Relaxed structures: Fe5Co

In Fe5Co, every Fe atom was replaced by Mn or Ru. Each began in the structure of Fe5Co, and the atoms and the lattice relaxed within its symmetry.

Fe5Co (P2/m), spin-polarized, relaxed in PBEsol (VASP):
{"group": "P2/m", "cell": {"a": 2.426, "b": 3.956, "c": 6.854, "beta": 90.04}, "sites": [["Co", "1f", 0, 0.5, 0.5], ["Fe", "1a", 0, 0, 0], ["Fe", "2m", 0.3325, 0, 0.6658], ["Fe", "2n", 0.3298, 0.5, 0.1676]]}

Ru5Co (Pmmm), relaxed in PBEsol (VASP):
{"group": "Pmmm", "cell": {"a": 2.642, "b": 3.711, "c": 7.869}, "sites": [["Co", "1h", 0.5, 0.5, 0.5], ["Ru", "1a", 0, 0, 0], ["Ru", "2q", 0, 0, 0.3392], ["Ru", "2t", 0.5, 0.5, 0.1725]]}

Ru5Co (P2/m), held on the lattice of Fe5Co, relaxed in PBEsol (VASP):
{"group": "P2/m", "cell": {"a": 2.426, "b": 3.956, "c": 6.854, "beta": 90.04}, "sites": [["Co", "1f", 0, 0.5, 0.5], ["Ru", "1a", 0, 0, 0], ["Ru", "2m", 0.1947, 0, 0.6555], ["Ru", "2n", 0.4312, 0.5, 0.181]]}
